Computed properties of Zr4PdHg (P4/mmm)

Zr4PdHg was modelled from Zr4PdAu (P4/mmm) by replacing Au by Hg.

r2SCAN: meta-GGA DFT (our DFT code), gave the structure
HSE06: hybrid DFT (our DFT code), relaxed for itself
PBEsol: plane-wave DFT (our DFT code), relaxed for itself
LDA (VWN)+SOC: all-electron DFT (FLEUR), at the r2SCAN geometry

Computing times, on virtual CPUs of a shared AMD EPYC server
Method | k-points | One run
r2SCAN (our DFT code) | 11×11×4 | 39 s on 1 CPU
r2SCAN (VASP) | 11×11×4 | not given
PBEsol (our DFT code) | 11×11×4 | 27 s on 1 CPU
LDA (VWN)+SOC (FLEUR) | 11×11×4 | not given
r2SCAN+SOC (our DFT code) | 11×11×4 | 96 s on 1 CPU
HSE06 (our DFT code) | 9×9×3 | 47 s on 4 CPUs
One run is the wall time to compute the 6-atom cell from scratch, at fixed geometry with those k-points, plus any analysis of its bands, orbitals and charges, which differs between methods.

HSE06 tends to make a metal's bands too wide and its moments too large, so a GGA is often nearer to measurement. The density of states is a broadened average over interpolated bands, and can be 20% or more from the value at the Fermi level itself.

The crystal is tetragonal (P4/mmm). Its primitive cell in POSCAR format:
Zr4PdHg
1.0
3.3334 0 0
0 3.3334 0
0 0 11.4568
Zr Pd Hg
4 1 1
Direct
0 0 0.3285
0 0 0.6715
0.5 0.5 0.1489
0.5 0.5 0.8511
0 0 0
0.5 0.5 0.5

At 0 K, r2SCAN finds no imaginary vibration at the zone centre.

Property | r2SCAN | HSE06 | PBEsol | LDA (VWN)+SOC
Formation energy (eV/atom) | −0.361 | −0.407 | −0.365 | n/a
Volume per atom (Å³) | 21.22 | 21.19 | 20.55 | n/a
Bulk modulus (GPa) | n/a | 119 | 123 | n/a
Density of states at E_F (states/eV per atom) | 0.74 | 0.59 | 0.81 | 0.83
Shear modulus (GPa) | n/a | n/a | 40 | n/a
Debye temperature from elasticity (K) | n/a | n/a | 257 | n/a
Highest phonon at Γ (cm⁻¹) | 215 | 222 | 215 | n/a

It has no band gap in r2SCAN, and the states at the Fermi level are mainly Zr d. It has none in HSE06 either.